Relaxed structures: GaAlNAs

A uniaxial stress strained GaAlNAs along [001]. Positive strain is tensile. Indices refer to the conventional cell of the ordered crystal (Pmm2). On the tetragonal axes of the simpler crystal in which Al and Ga aren't told apart, [001] is of the type <001>. The atoms and the rest of the lattice relaxed, so that the only stress is the imposed one.

GaAlNAs (Pmm2), -1% uniaxial strain along [001], relaxed in PBEsol (Quantum ESPRESSO):
{"group": "Pmm2", "cell": {"a": 3.516, "b": 3.635, "c": 4.999}, "sites": [["Al", "1d", 0.5, 0.5, 0.4355], ["As", "1c", 0.5, 0, 0.7437], ["Ga", "1a", 0, 0, 0.059], ["N", "1b", 0, 0.5, 0.2618]]}

GaAlNAs (Pmm2), -2% uniaxial strain along [001], relaxed in PBEsol (Quantum ESPRESSO):
{"group": "Pmm2", "cell": {"a": 3.536, "b": 3.642, "c": 4.949}, "sites": [["Al", "1d", 0.5, 0.5, 0.4347], ["As", "1c", 0.5, 0, 0.7441], ["Ga", "1a", 0, 0, 0.0587], ["N", "1b", 0, 0.5, 0.2626]]}

GaAlNAs (Pmm2), -3% uniaxial strain along [001], relaxed in PBEsol (Quantum ESPRESSO):
{"group": "Pmm2", "cell": {"a": 3.553, "b": 3.651, "c": 4.898}, "sites": [["Al", "1d", 0.5, 0.5, 0.4337], ["As", "1c", 0.5, 0, 0.7442], ["Ga", "1a", 0, 0, 0.0588], ["N", "1b", 0, 0.5, 0.2633]]}

GaAlNAs (Pmm2), -3% uniaxial strain along [001], other dimensions held, relaxed in PBEsol (Quantum ESPRESSO):
{"group": "Pmm2", "cell": {"a": 3.497, "b": 3.627, "c": 4.898}, "sites": [["Al", "1d", 0.5, 0.5, 0.4342], ["As", "1c", 0.5, 0, 0.7432], ["Ga", "1a", 0, 0, 0.0609], ["N", "1b", 0, 0.5, 0.2617]]}
